Magnetic moments of Nb6Cr3Ni3C2 (Imm2)

The starting structure is that of Ta6Cr3Fe3C2 (Imm2), with Fe replaced by Ni, and Ta replaced by Nb.

VASP relaxed the atoms and the lattice in PBE, with PBE PAW potentials (C, Cr_pv, Ni_pv, Nb_pv), a 520 eV cutoff, Gaussian smearing of 0.1 eV and 5×5×5 k-points along the computed cell's own vectors. The spins are collinear and spin–orbit coupling is left out, so no moment has an orbital part. An atom's moment is the part within a sphere round it, so the atoms' moments needn't add up to the cell's.

Computing times, on virtual CPUs of a shared Intel Xeon server
Method | k-points | Work | Runs | Total CPU time
PBE (VASP) | 5×5×5 | 1 cell of 28 atoms, relaxed | 5 | 21 h
A total includes any relaxation, mostly from another method's geometry, and further runs for band edges, spin states, other properties or references, whose cells and meshes can differ.

The PBE formation energy is against the pure elements, each relaxed by the same method, and has no fitted corrections. In a test on known compounds, such values lay typically 0.05 eV per atom from measured enthalpies, and over 0.18 in one case of ten. It doesn't show whether the crystal is stable against other compounds.

The crystal is orthorhombic, Imm2 (No. 44), with a = 8.073 Å, b = 8.131 Å, c = 11.502 Å. These and the sites are of the conventional cell, and the computed one has 28 atoms.

Element | Site | Position | Spin moment in PBE (μB)
C | 4d | 0, 0.2498, 0.4994 | 0.00
C | 4c | 0.2498, 0, 0.7493 | 0.00
Cr | 4d | 0, 0.2489, 0.0016 | 0.00
Cr | 4c | 0.2538, 0, 0.2478 | 0.00
Cr | 4d | 0, 0.3477, 0.8013 | 0.00
Ni | 4c | 0.3440, 0, 0.4550 | 0.00
Ni | 4d | 0, 0.1540, 0.2019 | 0.00
Ni | 4c | 0.1555, 0, 0.0458 | 0.00
Nb | 2b | 1/2, 0, 0.0724 | 0.00
Nb | 2b | 0, 1/2, 0.1816 | 0.00
Nb | 8e | 0.1949, 0.3050, 0.3737 | 0.00
Nb | 2a | 0, 0, 0.4329 | 0.00
Nb | 2a | 0, 0, 0.8180 | 0.00
Nb | 8e | 0.3075, 0.3074, 0.1241 | 0.00

Net spin moment of the 28-atom cell: PBE gives 0.00 μB
Formation energy: PBE gives −0.254 eV/atom
Volume: PBE gives 13.48 Å³ per atom

In PBE the state given has no atom with a moment of 0.1 μB or more, and no gap or one of under 0.1 eV. Its spins started with sizes of 3 μB on Cr and 1.5 μB on Ni. The crystal was first relaxed from a start with parallel spins, and two other patterns of signs were then tried at that geometry. Both ended with much the same moments as the first. An order that wasn't tried may lie lower. The relaxation kept the symmetry of the atoms and their starting spins. Any distortions of under 0.02 Å were then averaged out.